Cubic BeFeNiSi from first principles

The starting structure is that of BeNi2Si (Fm-3m), with half of the Ni replaced by Fe in one ordered arrangement.

Method
PBEsol: plane-wave DFT (VASP), gave the structure
PET-OMat-S: machine-learned potential, relaxed for itself

Computing times, on virtual CPUs of a shared server
Method | k-points | One run
PBEsol (VASP) | 12×12×12 | 24 s on 1 CPU
PET-OMat-S | n/a | under 1 s on 1 CPU
One run is the wall time to compute the 4-atom cell from scratch, at fixed geometry with those k-points, plus any analysis of its bands, orbitals and charges, which differs between methods.

The density of states is a broadened average over interpolated bands, and can be 20% or more from the value at the Fermi level itself. The properties listed below are for a state with no moment on Fe or Ni. The Fermi velocity is from interpolated bands, which at times puts it 10 to 20% too low.

Structure
The crystal is cubic (F-43m). Its primitive cell in extended XYZ format, in Å:
4
Lattice="0 2.674 2.674 2.674 0 2.674 2.674 2.674 0" pbc="T T T"
Be 2.674 2.674 2.674
Si 0 0 0
Fe 1.337 1.337 1.337
Ni 4.011 4.011 4.011

Stability
At 0 K, PBEsol finds no imaginary vibration at the zone centre.

Properties
Property | PBEsol | PET-OMat-S
Formation energy (eV/atom) | −0.562 | −0.483
Volume per atom (Å³) | 9.56 | 9.81
Bulk modulus (GPa) | 233 | 223
Density of states at E_F (states/eV per atom) | 0.49 | n/a
Shear modulus (GPa) | 118 | 106
Debye temperature from elasticity (K) | 662 | 630
Highest phonon at Γ (cm⁻¹) | 437 | 420
Mean Fermi velocity (10⁵ m/s) | 3.0 | n/a

It has no band gap in PBEsol, and the states at the Fermi level are mainly Fe d and Ni d.